Relaxed structures: PuFe3B2

The amount of La in PuFe3B2 was varied, by putting it in place of one Pu atom in cells of 36 and 24 atoms. In each cell the atoms and the lattice relaxed.

PuFe3B2 (P6/mmm), spin-polarized, relaxed in LDA:
{"group": "P6/mmm", "cell": {"a": 5.051, "c": 2.747}, "sites": [["B", "2c", "1/3", "2/3", 0], ["Fe", "3g", 0, 0.5, 0.5], ["Pu", "1a", 0, 0, 0]]}

La substituting for Pu in PuFe3B2 (P6/mmm), 16.7% La, spin-polarized, relaxed in PBEsol (doubtful):
{"group": "R3m", "cell": {"a": 8.855, "c": 16.806}, "sites": [["B", "18c", 0.0001, 0.3333, 0.8337], ["B", "18c", 0.0011, 0.3333, 0.3337], ["Fe", "9b", 0.0005, 0.5002, 0.0837], ["Fe", "9b", 0.0053, 0.5027, 0.4177], ["Fe", "9b", 0.0068, 0.5034, 0.2497], ["Fe", "9b", 0.1669, 0.3338, 0.2503], ["Fe", "9b", 0.1693, 0.3387, 0.9163], ["Fe", "9b", 0.1701, 0.3402, 0.0843], ["La", "3a", 0, 0, 0.0003], ["Pu", "3a", 0, 0, 0.1723], ["Pu", "3a", 0, 0, 0.3336], ["Pu", "3a", 0, 0, 0.5004], ["Pu", "3a", 0, 0, 0.6671], ["Pu", "3a", 0, 0, 0.8284]]}

La substituting for Pu in PuFe3B2 (P6/mmm), 16.7% La, spin-polarized, relaxed in LDA:
{"group": "R3m", "cell": {"a": 8.769, "c": 16.598}, "sites": [["B", "18c", 0, 0.3345, 0.0006], ["B", "18c", 0, 0.3335, 0.5006], ["Fe", "9b", 0.0003, 0.5001, 0.084], ["Fe", "9b", 0.0057, 0.5028, 0.418], ["Fe", "9b", 0.0079, 0.5039, 0.2499], ["Fe", "9b", 0.1668, 0.3336, 0.2506], ["Fe", "9b", 0.1695, 0.339, 0.9166], ["Fe", "9b", 0.1706, 0.3413, 0.0846], ["La", "3a", 0, 0, 0.0006], ["Pu", "3a", 0, 0, 0.1737], ["Pu", "3a", 0, 0, 0.3339], ["Pu", "3a", 0, 0, 0.5006], ["Pu", "3a", 0, 0, 0.6673], ["Pu", "3a", 0, 0, 0.8275]]}

La substituting for Pu in PuFe3B2 (P6/mmm), 25% La, spin-polarized, relaxed in PBEsol (doubtful):
{"group": "P6/mmm", "cell": {"a": 5.116, "c": 11.263}, "sites": [["B", "2c", "1/3", "2/3", 0], ["B", "2d", "1/3", "2/3", 0.5], ["B", "4h", "1/3", "2/3", 0.2527], ["Fe", "6i", 0, 0.5, 0.1288], ["Fe", "6i", 0, 0.5, 0.3765], ["La", "1a", 0, 0, 0], ["Pu", "1b", 0, 0, 0.5], ["Pu", "2e", 0, 0, 0.2582]]}

La substituting for Pu in PuFe3B2 (P6/mmm), 25% La, spin-polarized, relaxed in LDA:
{"group": "P6/mmm", "cell": {"a": 5.069, "c": 11.11}, "sites": [["B", "2c", "1/3", "2/3", 0], ["B", "2d", "1/3", "2/3", 0.5], ["B", "4h", "1/3", "2/3", 0.2528], ["Fe", "6i", 0, 0.5, 0.129], ["Fe", "6i", 0, 0.5, 0.3767], ["La", "1a", 0, 0, 0], ["Pu", "1b", 0, 0, 0.5], ["Pu", "2e", 0, 0, 0.2601]]}
